Relaxed structures: NbGeC2

Biaxial strain was applied to NbGeC2 in the (0001) plane. Positive strain is tensile. Indices refer to the conventional cell of the ordered crystal (P3m1). The atoms and the rest of the lattice relaxed, so that the only stress is the imposed one.

NbGeC2 (P3m1), relaxed in LDA (GPAW):
{"group": "P3m1", "cell": {"a": 3.261, "c": 22.039}, "sites": [["C", "1a", 0, 0, 0.0906], ["C", "1a", 0, 0, 0.5924], ["C", "1b", "1/3", "2/3", 0.3423], ["C", "1b", "1/3", "2/3", 0.7235], ["C", "1b", "1/3", "2/3", 0.9722], ["C", "1c", "2/3", "1/3", 0.2099], ["C", "1c", "2/3", "1/3", 0.4627], ["C", "1c", "2/3", "1/3", 0.8525], ["Ge", "1a", 0, 0, 0.0004], ["Ge", "1b", "1/3", "2/3", 0.8815], ["Ge", "1c", "2/3", "1/3", 0.1193], ["Ge", "1c", "2/3", "1/3", 0.3721], ["Nb", "1a", 0, 0, 0.5007], ["Nb", "1b", "1/3", "2/3", 0.2472], ["Nb", "1b", "1/3", "2/3", 0.6289], ["Nb", "1c", "2/3", "1/3", 0.7557]]}

NbGeC2 (P3m1), -2% biaxial strain in the (0001) plane, relaxed in r2SCAN (VASP):
{"group": "P3m1", "cell": {"a": 3.237, "c": 22.528}, "sites": [["C", "1a", 0, 0, 0.0902], ["C", "1a", 0, 0, 0.5909], ["C", "1b", "1/3", "2/3", 0.3418], ["C", "1b", "1/3", "2/3", 0.7239], ["C", "1b", "1/3", "2/3", 0.9731], ["C", "1c", "2/3", "1/3", 0.2077], ["C", "1c", "2/3", "1/3", 0.46], ["C", "1c", "2/3", "1/3", 0.8548], ["Ge", "1a", 0, 0, 0.0013], ["Ge", "1b", "1/3", "2/3", 0.8837], ["Ge", "1c", "2/3", "1/3", 0.1188], ["Ge", "1c", "2/3", "1/3", 0.3711], ["Nb", "1a", 0, 0, 0.5001], ["Nb", "1b", "1/3", "2/3", 0.2465], ["Nb", "1b", "1/3", "2/3", 0.6298], ["Nb", "1c", "2/3", "1/3", 0.7583]]}

NbGeC2 (P3m1), -2% biaxial strain in the (0001) plane, relaxed in PBEsol (VASP):
{"group": "P3m1", "cell": {"a": 3.218, "c": 22.481}, "sites": [["C", "1a", 0, 0, 0.0901], ["C", "1a", 0, 0, 0.5911], ["C", "1b", "1/3", "2/3", 0.3418], ["C", "1b", "1/3", "2/3", 0.7236], ["C", "1b", "1/3", "2/3", 0.9728], ["C", "1c", "2/3", "1/3", 0.2078], ["C", "1c", "2/3", "1/3", 0.4602], ["C", "1c", "2/3", "1/3", 0.8543], ["Ge", "1a", 0, 0, 0.0012], ["Ge", "1b", "1/3", "2/3", 0.8834], ["Ge", "1c", "2/3", "1/3", 0.1188], ["Ge", "1c", "2/3", "1/3", 0.3711], ["Nb", "1a", 0, 0, 0.5004], ["Nb", "1b", "1/3", "2/3", 0.247], ["Nb", "1b", "1/3", "2/3", 0.6301], ["Nb", "1c", "2/3", "1/3", 0.7584]]}

NbGeC2 (P3m1), -1% biaxial strain in the (0001) plane, relaxed in r2SCAN (VASP):
{"group": "P3m1", "cell": {"a": 3.27, "c": 22.398}, "sites": [["C", "1a", 0, 0, 0.0904], ["C", "1a", 0, 0, 0.5915], ["C", "1b", "1/3", "2/3", 0.3421], ["C", "1b", "1/3", "2/3", 0.7241], ["C", "1b", "1/3", "2/3", 0.9729], ["C", "1c", "2/3", "1/3", 0.2085], ["C", "1c", "2/3", "1/3", 0.461], ["C", "1c", "2/3", "1/3", 0.8542], ["Ge", "1a", 0, 0, 0.0009], ["Ge", "1b", "1/3", "2/3", 0.8829], ["Ge", "1c", "2/3", "1/3", 0.1189], ["Ge", "1c", "2/3", "1/3", 0.3715], ["Nb", "1a", 0, 0, 0.5002], ["Nb", "1b", "1/3", "2/3", 0.2465], ["Nb", "1b", "1/3", "2/3", 0.6293], ["Nb", "1c", "2/3", "1/3", 0.7571]]}

NbGeC2 (P3m1), -1% biaxial strain in the (0001) plane, relaxed in PBEsol (VASP):
{"group": "P3m1", "cell": {"a": 3.251, "c": 22.345}, "sites": [["C", "1a", 0, 0, 0.0903], ["C", "1a", 0, 0, 0.5916], ["C", "1b", "1/3", "2/3", 0.3421], ["C", "1b", "1/3", "2/3", 0.7238], ["C", "1b", "1/3", "2/3", 0.9727], ["C", "1c", "2/3", "1/3", 0.2086], ["C", "1c", "2/3", "1/3", 0.4611], ["C", "1c", "2/3", "1/3", 0.8537], ["Ge", "1a", 0, 0, 0.0008], ["Ge", "1b", "1/3", "2/3", 0.8826], ["Ge", "1c", "2/3", "1/3", 0.1189], ["Ge", "1c", "2/3", "1/3", 0.3715], ["Nb", "1a", 0, 0, 0.5005], ["Nb", "1b", "1/3", "2/3", 0.2469], ["Nb", "1b", "1/3", "2/3", 0.6297], ["Nb", "1c", "2/3", "1/3", 0.7573]]}

NbGeC2 (P3m1), +1% biaxial strain in the (0001) plane, relaxed in r2SCAN (VASP):
{"group": "P3m1", "cell": {"a": 3.336, "c": 22.142}, "sites": [["C", "1a", 0, 0, 0.0909], ["C", "1a", 0, 0, 0.5928], ["C", "1b", "1/3", "2/3", 0.3425], ["C", "1b", "1/3", "2/3", 0.7242], ["C", "1b", "1/3", "2/3", 0.9726], ["C", "1c", "2/3", "1/3", 0.2102], ["C", "1c", "2/3", "1/3", 0.4627], ["C", "1c", "2/3", "1/3", 0.853], ["Ge", "1a", 0, 0, 0.0004], ["Ge", "1b", "1/3", "2/3", 0.8815], ["Ge", "1c", "2/3", "1/3", 0.1194], ["Ge", "1c", "2/3", "1/3", 0.3722], ["Nb", "1a", 0, 0, 0.5003], ["Nb", "1b", "1/3", "2/3", 0.2464], ["Nb", "1b", "1/3", "2/3", 0.6281], ["Nb", "1c", "2/3", "1/3", 0.7549]]}

NbGeC2 (P3m1), +1% biaxial strain in the (0001) plane, relaxed in PBEsol (VASP):
{"group": "P3m1", "cell": {"a": 3.317, "c": 22.071}, "sites": [["C", "1a", 0, 0, 0.0908], ["C", "1a", 0, 0, 0.593], ["C", "1b", "1/3", "2/3", 0.3426], ["C", "1b", "1/3", "2/3", 0.7239], ["C", "1b", "1/3", "2/3", 0.9723], ["C", "1c", "2/3", "1/3", 0.2103], ["C", "1c", "2/3", "1/3", 0.4631], ["C", "1c", "2/3", "1/3", 0.8525], ["Ge", "1a", 0, 0, 0.0002], ["Ge", "1b", "1/3", "2/3", 0.8811], ["Ge", "1c", "2/3", "1/3", 0.1192], ["Ge", "1c", "2/3", "1/3", 0.3723], ["Nb", "1a", 0, 0, 0.5006], ["Nb", "1b", "1/3", "2/3", 0.2468], ["Nb", "1b", "1/3", "2/3", 0.6285], ["Nb", "1c", "2/3", "1/3", 0.7549]]}

NbGeC2 (P3m1), +2% biaxial strain in the (0001) plane, relaxed in r2SCAN (VASP):
{"group": "P3m1", "cell": {"a": 3.369, "c": 22.018}, "sites": [["C", "1a", 0, 0, 0.0911], ["C", "1a", 0, 0, 0.5934], ["C", "1b", "1/3", "2/3", 0.3426], ["C", "1b", "1/3", "2/3", 0.7241], ["C", "1b", "1/3", "2/3", 0.9724], ["C", "1c", "2/3", "1/3", 0.211], ["C", "1c", "2/3", "1/3", 0.4636], ["C", "1c", "2/3", "1/3", 0.8524], ["Ge", "1a", 0, 0, 0.0002], ["Ge", "1b", "1/3", "2/3", 0.8809], ["Ge", "1c", "2/3", "1/3", 0.1196], ["Ge", "1c", "2/3", "1/3", 0.3726], ["Nb", "1a", 0, 0, 0.5003], ["Nb", "1b", "1/3", "2/3", 0.2464], ["Nb", "1b", "1/3", "2/3", 0.6276], ["Nb", "1c", "2/3", "1/3", 0.7538]]}

NbGeC2 (P3m1), +2% biaxial strain in the (0001) plane, relaxed in PBEsol (VASP):
{"group": "P3m1", "cell": {"a": 3.349, "c": 21.935}, "sites": [["C", "1a", 0, 0, 0.091], ["C", "1a", 0, 0, 0.5937], ["C", "1b", "1/3", "2/3", 0.3428], ["C", "1b", "1/3", "2/3", 0.7239], ["C", "1b", "1/3", "2/3", 0.9721], ["C", "1c", "2/3", "1/3", 0.2111], ["C", "1c", "2/3", "1/3", 0.4641], ["C", "1c", "2/3", "1/3", 0.8518], ["Ge", "1a", 0, 0, 0.9999], ["Ge", "1b", "1/3", "2/3", 0.8803], ["Ge", "1c", "2/3", "1/3", 0.1194], ["Ge", "1c", "2/3", "1/3", 0.3727], ["Nb", "1a", 0, 0, 0.5007], ["Nb", "1b", "1/3", "2/3", 0.2468], ["Nb", "1b", "1/3", "2/3", 0.6278], ["Nb", "1c", "2/3", "1/3", 0.7537]]}

NbGeC2 (P3m1), +2% biaxial strain in the (0001) plane, relaxed in LDA (GPAW):
{"group": "P3m1", "cell": {"a": 3.326, "c": 21.762}, "sites": [["C", "1a", 0, 0, 0.0911], ["C", "1a", 0, 0, 0.5938], ["C", "1b", "1/3", "2/3", 0.3429], ["C", "1b", "1/3", "2/3", 0.7235], ["C", "1b", "1/3", "2/3", 0.9718], ["C", "1c", "2/3", "1/3", 0.2116], ["C", "1c", "2/3", "1/3", 0.4647], ["C", "1c", "2/3", "1/3", 0.8513], ["Ge", "1a", 0, 0, 0.9998], ["Ge", "1b", "1/3", "2/3", 0.8799], ["Ge", "1c", "2/3", "1/3", 0.1196], ["Ge", "1c", "2/3", "1/3", 0.373], ["Nb", "1a", 0, 0, 0.5009], ["Nb", "1b", "1/3", "2/3", 0.2471], ["Nb", "1b", "1/3", "2/3", 0.6276], ["Nb", "1c", "2/3", "1/3", 0.7533]]}

NbGeC2 (P3m1), +2% biaxial strain in the (0001) plane, other dimensions held, relaxed in r2SCAN (VASP):
{"group": "P3m1", "cell": {"a": 3.369, "c": 22.269}, "sites": [["C", "1a", 0, 0, 0.091], ["C", "1a", 0, 0, 0.5931], ["C", "1b", "1/3", "2/3", 0.3425], ["C", "1b", "1/3", "2/3", 0.7239], ["C", "1b", "1/3", "2/3", 0.9723], ["C", "1c", "2/3", "1/3", 0.2108], ["C", "1c", "2/3", "1/3", 0.4635], ["C", "1c", "2/3", "1/3", 0.8523], ["Ge", "1a", 0, 0, 0.0003], ["Ge", "1b", "1/3", "2/3", 0.8811], ["Ge", "1c", "2/3", "1/3", 0.1196], ["Ge", "1c", "2/3", "1/3", 0.3726], ["Nb", "1a", 0, 0, 0.5005], ["Nb", "1b", "1/3", "2/3", 0.2465], ["Nb", "1b", "1/3", "2/3", 0.6278], ["Nb", "1c", "2/3", "1/3", 0.7541]]}

NbGeC2 (P3m1), +2% biaxial strain in the (0001) plane, other dimensions held, relaxed in PBEsol (VASP):
{"group": "P3m1", "cell": {"a": 3.349, "c": 22.209}, "sites": [["C", "1a", 0, 0, 0.0908], ["C", "1a", 0, 0, 0.5933], ["C", "1b", "1/3", "2/3", 0.3426], ["C", "1b", "1/3", "2/3", 0.7237], ["C", "1b", "1/3", "2/3", 0.972], ["C", "1c", "2/3", "1/3", 0.2109], ["C", "1c", "2/3", "1/3", 0.464], ["C", "1c", "2/3", "1/3", 0.8517], ["Ge", "1a", 0, 0, 0.0001], ["Ge", "1b", "1/3", "2/3", 0.8806], ["Ge", "1c", "2/3", "1/3", 0.1195], ["Ge", "1c", "2/3", "1/3", 0.3727], ["Nb", "1a", 0, 0, 0.501], ["Nb", "1b", "1/3", "2/3", 0.247], ["Nb", "1b", "1/3", "2/3", 0.6281], ["Nb", "1c", "2/3", "1/3", 0.754]]}
